Ta2RuCu (P4mm)

This crystal was built from Ti2RuCu (P4mm; itself made from TiCu by substitution) by replacing Ti by Ta.

How was it computed?
The geometry is from PBEsol (VASP, 500 eV cutoff) under symmetry constraints. Values from the machine-learned potential PET-OMat-S follow a separate relaxation.

Computing times, on virtual CPUs of a shared server
Method | k-points | One run
PBEsol (VASP) | 12×12×7 | 69 s on 1 CPU
LAK (VASP) | 12×12×7 | 6.9 min on 1 CPU
PET-OMat-S | n/a | under 1 s on 1 CPU
One run is the wall time to compute the 4-atom cell from scratch, at fixed geometry with those k-points, plus any analysis of its bands, orbitals and charges, which differs between methods.

The plasma energy is the unscreened one, from the bands' slopes on the Fermi surface, which was sampled on a fine grid of its own, and not on the k-mesh. It is not the plasmon's energy, which is shifted by transitions between bands. Among metals that have been measured, Drude fits to optical data mostly come within 10% of such values for simple and noble metals. They are up to about 40% lower for transition metals and their compounds, and lower still for strongly correlated ones. The mean over directions is a root mean square. Spin-orbit coupling can matter with Ta: in tests on metals with 5d elements, it lowered the plasma energy by 5% typically and 17% at most. The product ρλ of resistivity and mean free path follows from the Fermi surface alone, which was sampled on a fine grid of its own, and not on the k-mesh. It assumes one mean free path λ for all electrons, and gives neither ρ nor λ by itself. The smaller it is, the less resistivity a thin film's or wire's surfaces add. As a guide to real films it is rough: among metals that have been measured, fits to resistivity against thickness match it for some, and are larger for most, at times tenfold. The mean over directions is a harmonic one. Spin-orbit coupling can matter with Ta: in tests on W and Pt, it raised ρλ by 10 to 25%.

Where are the atoms?
The crystal is tetragonal, P4mm (No. 99), with a = 3.194 Å, c = 5.919 Å. Its sites are Ta 1a (0, 0, 0.354), 1b (1/2, 1/2, 0.653); Cu 1a (0, 0, 0.879); Ru 1b (1/2, 1/2, 0.114).

What does the calculation predict?
Property | Method and value
Formation energy (eV/atom) | PBEsol gives −0.102, PET-OMat-S gives −0.103
Volume per atom (Å³) | PBEsol gives 15.10, PET-OMat-S gives 15.61
Drude plasma energy (mean over directions), in eV | PBEsol gives 3.96
Resistivity times mean free path, ρλ (mean over directions), in 10⁻¹⁶ Ω m² | PBEsol gives 14.27

It has no band gap in PBEsol, and the states at the Fermi level are mainly Ta d and Ru d.

What is known of its stability?
At 0 K, PBEsol finds no imaginary vibration at the zone centre.